Relaxed structures: Hf4NiSn

In Hf4NiSn, one Sn atom in 4 was replaced by Ge or Bi. All runs used one cell of 24 atoms, in which the atoms and the lattice relaxed.

Hf4NiSn (P4/mcc), relaxed in PBEsol (our DFT code):
{"group": "P4/mcc", "cell": {"a": 6.58, "c": 5.448}, "sites": [["Hf", "8m", 0.1392, 0.323, 0], ["Ni", "2a", 0, 0, 0.25], ["Sn", "2c", 0.5, 0.5, 0.25]]}

Hf4NiSn (P4/mcc), relaxed in BEEF-vdW (VASP):
{"group": "P4/mcc", "cell": {"a": 6.664, "c": 5.521}, "sites": [["Hf", "8m", 0.1394, 0.3234, 0], ["Ni", "2a", 0, 0, 0.25], ["Sn", "2c", 0.5, 0.5, 0.25]]}

Hf4NiSn (P4/mcc), relaxed in HSE06 (our DFT code):
{"group": "P4/mcc", "cell": {"a": 6.669, "c": 5.459}, "sites": [["Hf", "8m", 0.1404, 0.3241, 0], ["Ni", "2a", 0, 0, 0.25], ["Sn", "2c", 0.5, 0.5, 0.25]]}

Ge substituting for Sn in Hf4NiSn (P4/mcc), 1 in 4, relaxed in r2SCAN (our DFT code):
{"group": "I422", "cell": {"a": 9.348, "c": 10.843}, "sites": [["Ge", "2a", 0, 0, 0], ["Hf", "16k", 0.091, 0.2695, 0.3746], ["Hf", "16k", 0.0918, 0.2626, 0.8795], ["Ni", "4c", 0, 0.5, 0], ["Ni", "4d", 0, 0.5, 0.25], ["Sn", "2b", 0, 0, 0.5], ["Sn", "4e", 0, 0, 0.2467]]}

Ge substituting for Sn in Hf4NiSn (P4/mcc), 1 in 4, relaxed in PBEsol (our DFT code):
{"group": "I422", "cell": {"a": 9.275, "c": 10.759}, "sites": [["Ge", "2a", 0, 0, 0], ["Hf", "16k", 0.0913, 0.2695, 0.3746], ["Hf", "16k", 0.0923, 0.2626, 0.8796], ["Ni", "4c", 0, 0.5, 0], ["Ni", "4d", 0, 0.5, 0.25], ["Sn", "2b", 0, 0, 0.5], ["Sn", "4e", 0, 0, 0.2465]]}

Ge substituting for Sn in Hf4NiSn (P4/mcc), 1 in 4, relaxed in BEEF-vdW (VASP):
{"group": "I422", "cell": {"a": 9.387, "c": 10.916}, "sites": [["Ge", "2a", 0, 0, 0], ["Hf", "16k", 0.0914, 0.2691, 0.3746], ["Hf", "16k", 0.0923, 0.2623, 0.8797], ["Ni", "4c", 0, 0.5, 0], ["Ni", "4d", 0, 0.5, 0.25], ["Sn", "2b", 0, 0, 0.5], ["Sn", "4e", 0, 0, 0.2465]]}

Ge substituting for Sn in Hf4NiSn (P4/mcc), 1 in 4, relaxed in HSE06 (our DFT code):
{"group": "I422", "cell": {"a": 9.378, "c": 10.855}, "sites": [["Ge", "2a", 0, 0, 0], ["Hf", "16k", 0.091, 0.2689, 0.3752], ["Hf", "16k", 0.0916, 0.2619, 0.8799], ["Ni", "4c", 0, 0.5, 0], ["Ni", "4d", 0, 0.5, 0.25], ["Sn", "2b", 0, 0, 0.5], ["Sn", "4e", 0, 0, 0.2469]]}

Bi substituting for Sn in Hf4NiSn (P4/mcc), 1 in 4, relaxed in r2SCAN (our DFT code):
{"group": "I422", "cell": {"a": 9.382, "c": 11.071}, "sites": [["Bi", "2a", 0, 0, 0], ["Hf", "16k", 0.0913, 0.2707, 0.8722], ["Hf", "16k", 0.0916, 0.269, 0.3747], ["Ni", "4c", 0, 0.5, 0], ["Ni", "4d", 0, 0.5, 0.25], ["Sn", "2b", 0, 0, 0.5], ["Sn", "4e", 0, 0, 0.2539]]}

Bi substituting for Sn in Hf4NiSn (P4/mcc), 1 in 4, relaxed in PBEsol (our DFT code):
{"group": "I422", "cell": {"a": 9.306, "c": 10.995}, "sites": [["Bi", "2a", 0, 0, 0], ["Hf", "16k", 0.0918, 0.2709, 0.8721], ["Hf", "16k", 0.092, 0.2692, 0.3749], ["Ni", "4c", 0, 0.5, 0], ["Ni", "4d", 0, 0.5, 0.25], ["Sn", "2b", 0, 0, 0.5], ["Sn", "4e", 0, 0, 0.2539]]}

Bi substituting for Sn in Hf4NiSn (P4/mcc), 1 in 4, relaxed in BEEF-vdW (VASP):
{"group": "I422", "cell": {"a": 9.426, "c": 11.139}, "sites": [["Bi", "2a", 0, 0, 0], ["Hf", "16k", 0.092, 0.2707, 0.8719], ["Hf", "16k", 0.0921, 0.2689, 0.3748], ["Ni", "4c", 0, 0.5, 0], ["Ni", "4d", 0, 0.5, 0.25], ["Sn", "2b", 0, 0, 0.5], ["Sn", "4e", 0, 0, 0.2538]]}

Bi substituting for Sn in Hf4NiSn (P4/mcc), 1 in 4, relaxed in HSE06 (our DFT code):
{"group": "I422", "cell": {"a": 9.429, "c": 11.005}, "sites": [["Bi", "2a", 0, 0, 0], ["Hf", "16k", 0.0916, 0.2692, 0.8718], ["Hf", "16k", 0.092, 0.2677, 0.3743], ["Ni", "4c", 0, 0.5, 0], ["Ni", "4d", 0, 0.5, 0.25], ["Sn", "2b", 0, 0, 0.5], ["Sn", "4e", 0, 0, 0.2539]]}
